Relaxed structures: CaLaNi

In CaLaNi, every Ni atom was replaced by Pd or Ir. Each began in the structure of CaLaNi, and the atoms and the lattice relaxed within its symmetry.

CaLaNi (I4mm), relaxed in PBEsol (our DFT code):
{"group": "I4mm", "cell": {"a": 3.477, "c": 13.082}, "sites": [["Ca", "2a", 0, 0, 0.9998], ["La", "2a", 0, 0, 0.7492], ["Ni", "2a", 0, 0, 0.3621]]}

CaLaNi (I4mm), relaxed in rSCAN (VASP):
{"group": "I4mm", "cell": {"a": 3.525, "c": 13.395}, "sites": [["Ca", "2a", 0, 0, 0.9982], ["La", "2a", 0, 0, 0.7507], ["Ni", "2a", 0, 0, 0.3622]]}

CaLaNi (I4mm), relaxed in rMS-RPBEl (VASP):
{"group": "I4mm", "cell": {"a": 3.554, "c": 13.503}, "sites": [["Ca", "2a", 0, 0, 0.9999], ["La", "2a", 0, 0, 0.7515], ["Ni", "2a", 0, 0, 0.3597]]}

CaLaNi (I4mm), relaxed in BLYP (SIESTA):
{"group": "I4mm", "cell": {"a": 3.601, "c": 13.193}, "sites": [["Ca", "2a", 0, 0, 0.0014], ["La", "2a", 0, 0, 0.7468], ["Ni", "2a", 0, 0, 0.3629]]}

CaLaPd (I4mm), relaxed in PBEsol (our DFT code):
{"group": "I4mm", "cell": {"a": 3.595, "c": 13.129}, "sites": [["Ca", "2a", 0, 0, 0.0021], ["La", "2a", 0, 0, 0.7434], ["Pd", "2a", 0, 0, 0.3656]]}

CaLaPd (I4mm), relaxed in rSCAN (VASP):
{"group": "I4mm", "cell": {"a": 3.651, "c": 13.464}, "sites": [["Ca", "2a", 0, 0, 0.0005], ["La", "2a", 0, 0, 0.7454], ["Pd", "2a", 0, 0, 0.3652]]}

CaLaPd (I4mm), relaxed in rMS-RPBEl (VASP):
{"group": "I4mm", "cell": {"a": 3.676, "c": 13.595}, "sites": [["Ca", "2a", 0, 0, 0.0018], ["La", "2a", 0, 0, 0.747], ["Pd", "2a", 0, 0, 0.3623]]}

CaLaPd (I4mm), relaxed in BLYP (SIESTA):
{"group": "I4mm", "cell": {"a": 3.745, "c": 13.206}, "sites": [["Ca", "2a", 0, 0, 0.0036], ["La", "2a", 0, 0, 0.7412], ["Pd", "2a", 0, 0, 0.3662]]}

CaLaIr (I4mm), relaxed in PBEsol (our DFT code):
{"group": "I4mm", "cell": {"a": 3.52, "c": 13.383}, "sites": [["Ca", "2a", 0, 0, 0.9963], ["Ir", "2a", 0, 0, 0.3637], ["La", "2a", 0, 0, 0.7512]]}

CaLaIr (I4mm), relaxed in rSCAN (VASP):
{"group": "I4mm", "cell": {"a": 3.567, "c": 13.691}, "sites": [["Ca", "2a", 0, 0, 0.9943], ["Ir", "2a", 0, 0, 0.3638], ["La", "2a", 0, 0, 0.7531]]}

CaLaIr (I4mm), relaxed in rMS-RPBEl (VASP):
{"group": "I4mm", "cell": {"a": 3.571, "c": 13.809}, "sites": [["Ca", "2a", 0, 0, 0.9952], ["Ir", "2a", 0, 0, 0.3617], ["La", "2a", 0, 0, 0.7541]]}

CaLaIr (I4mm), relaxed in BLYP (SIESTA):
{"group": "I4mm", "cell": {"a": 3.644, "c": 13.477}, "sites": [["Ca", "2a", 0, 0, 0.9979], ["Ir", "2a", 0, 0, 0.3633], ["La", "2a", 0, 0, 0.7499]]}

CaLaIr (I4mm), held on the lattice of CaLaNi, relaxed in r2SCAN (our DFT code):
{"group": "I4mm", "cell": {"a": 3.524, "c": 13.428}, "sites": [["Ca", "2a", 0, 0, 0.9961], ["Ir", "2a", 0, 0, 0.3647], ["La", "2a", 0, 0, 0.7503]]}

CaLaIr (I4mm), held on the lattice of CaLaNi, relaxed in PBEsol (our DFT code):
{"group": "I4mm", "cell": {"a": 3.477, "c": 13.082}, "sites": [["Ca", "2a", 0, 0, 0.9986], ["Ir", "2a", 0, 0, 0.3645], ["La", "2a", 0, 0, 0.748]]}

CaLaIr (I4mm), held on the lattice of CaLaNi, relaxed in rSCAN (VASP):
{"group": "I4mm", "cell": {"a": 3.525, "c": 13.394}, "sites": [["Ca", "2a", 0, 0, 0.9967], ["Ir", "2a", 0, 0, 0.3644], ["La", "2a", 0, 0, 0.75]]}

CaLaIr (I4mm), held on the lattice of CaLaNi, relaxed in rMS-RPBEl (VASP):
{"group": "I4mm", "cell": {"a": 3.554, "c": 13.506}, "sites": [["Ca", "2a", 0, 0, 0.9972], ["Ir", "2a", 0, 0, 0.362], ["La", "2a", 0, 0, 0.7519]]}

CaLaIr (I4mm), held on the lattice of CaLaNi, relaxed in BLYP (SIESTA):
{"group": "I4mm", "cell": {"a": 3.601, "c": 13.193}, "sites": [["Ca", "2a", 0, 0, 0.9996], ["Ir", "2a", 0, 0, 0.3643], ["La", "2a", 0, 0, 0.7472]]}
